BaPd2P2 (I4/mmm)

BaPd2P2 was modelled from BaPd2As2 (P4/mmm) by replacing As by P, then relaxing it anew from a structure of space group I4/mmm.

We optimised the atoms and lattice with plane-wave PBEsol in VASP, keeping the symmetry. For comparison we relaxed it with the machine-learned potential MACE-MPA-0, r2SCAN (VASP) and PBE (GPAW).

Computing times, on virtual CPUs of a shared server
Method | k-points | One run
PBEsol (VASP) | 9×9×9 | not given
PBE (GPAW) | 9×9×9 | 85 s on 4 CPUs
r2SCAN (VASP) | 9×9×9 | not given
MACE-MPA-0 | n/a | under 1 s on 1 CPU
One run is the wall time to compute the 5-atom cell from scratch, at fixed geometry with those k-points, plus any analysis of its bands, orbitals and charges, which differs between methods.

The density of states is a broadened average over interpolated bands, and can be 20% or more from the value at the Fermi level itself. The formation energy's elemental references include orthorhombic P.

Property | Method and value
Formation energy (eV/atom) | PBEsol gives −0.817, MACE-MPA-0 gives −0.760, r2SCAN gives −0.820, PBE gives −0.740
Volume per atom (Å³) | PBEsol gives 18.31, MACE-MPA-0 gives 19.31, r2SCAN gives 18.98, PBE gives 19.36
Bulk modulus (GPa) | PBEsol gives 109, MACE-MPA-0 gives 98
Density of states at E_F (states/eV per atom) | PBEsol gives 0.40, r2SCAN gives 0.39, PBE gives 0.42
Shear modulus (GPa) | PBEsol gives 52, MACE-MPA-0 gives 34
Debye temperature from elasticity (K) | PBEsol gives 332, MACE-MPA-0 gives 273

It has no band gap in PBEsol, and the states at the Fermi level are mainly Pd d and P p.

At 0 K, PBEsol finds no imaginary vibration at the zone centre. In PBEsol another structure, of space group P4/mmm, lies 38 meV/atom lower.

data_BaPd2P2
_symmetry_space_group_name_H-M 'I4/mmm'
_symmetry_Int_Tables_number 139
_cell_length_a 4.322
_cell_length_b 4.322
_cell_length_c 9.804
_cell_angle_alpha 90
_cell_angle_beta 90
_cell_angle_gamma 90
loop_
_atom_site_label
_atom_site_fract_x
_atom_site_fract_y
_atom_site_fract_z
P1 0 0 0.3816
Pd1 0 0.5 0.25
Ba1 0 0 0